Crystal record: La2MoSbS2 (P-4m2)

La2MoSbS2 was derived from La2MoSbTe2 (P-4m2; itself made from LaSbTe by substitution) by replacing Te by S.

How was it computed?
PBE: plane-wave DFT (VASP), gave the structure
MACE-MPA-0: machine-learned potential, relaxed for itself

Computing times, on virtual CPUs of a shared server
Method | k-points | One run
PBE (VASP) | 9×9×4 | 5.1 min on 1 CPU
MACE-MPA-0 | n/a | under 1 s on 1 CPU
One run is the wall time to compute the 6-atom cell from scratch, at fixed geometry with those k-points, plus any analysis of its bands, orbitals and charges, which differs between methods.

A machine-learned potential finds that this structure, once disturbed, distorts and gains at least 56 meV per atom. The density of states is a broadened average over interpolated bands, and can be 20% or more from the value at the Fermi level itself. The formation energy's elemental references include the S8 molecule.

Where are the atoms?
The crystal is tetragonal, P-4m2 (No. 115), with a = 3.981 Å, c = 9.423 Å. Its sites are Mo 1b (1/2, 1/2, 0); Sb 1a (0, 0, 0); S 2g (0, 1/2, 0.377); La 2g (1/2, 0, 0.305).

What does the calculation predict?
Method | Formation energy (eV/atom) | Volume per atom (Å³) | Density of states at E_F (states/eV per atom)
PBE | −1.051 | 24.89 | 0.77
MACE-MPA-0 | −1.155 | 24.93 | n/a

It has no band gap in PBE, and the states at the Fermi level are mainly Mo d. PBE in the program GPAW has no result, as it didn't converge within the allowed steps.

What is known of its stability?
At 0 K, MACE-MPA-0 finds almost no stiffness against one strain.